Relaxed structures: Si3Ge5

In Si3Ge5, a fraction x of the Si atoms was replaced by Sn. Every composition used one cell of 8 atoms with 3 of these sites, and the atoms and the lattice relaxed.

SnSi2Ge5 (P-42m), relaxed in r2SCAN (VASP):
{"group": "P-42m", "cell": {"a": 5.716, "c": 5.728}, "sites": [["Ge", "1a", 0, 0, 0], ["Ge", "4n", 0.2417, 0.2417, 0.2646], ["Si", "2f", 0, 0.5, 0.5], ["Sn", "1d", 0.5, 0.5, 0]]}

SnSi2Ge5 (P-42m), relaxed in PBE (VASP):
{"group": "P-42m", "cell": {"a": 5.783, "c": 5.8}, "sites": [["Ge", "1a", 0, 0, 0], ["Ge", "4n", 0.242, 0.242, 0.2654], ["Si", "2f", 0, 0.5, 0.5], ["Sn", "1d", 0.5, 0.5, 0]]}

Sn2SiGe5 (P-42m), relaxed in r2SCAN (VASP):
{"group": "P-42m", "cell": {"a": 5.853, "c": 5.897}, "sites": [["Ge", "1a", 0, 0, 0], ["Ge", "4n", 0.2536, 0.2536, 0.2291], ["Si", "1d", 0.5, 0.5, 0], ["Sn", "2f", 0, 0.5, 0.5]]}

Sn2SiGe5 (P-42m), relaxed in PBE (VASP):
{"group": "P-42m", "cell": {"a": 5.93, "c": 5.973}, "sites": [["Ge", "1a", 0, 0, 0], ["Ge", "4n", 0.254, 0.254, 0.229], ["Si", "1d", 0.5, 0.5, 0], ["Sn", "2f", 0, 0.5, 0.5]]}
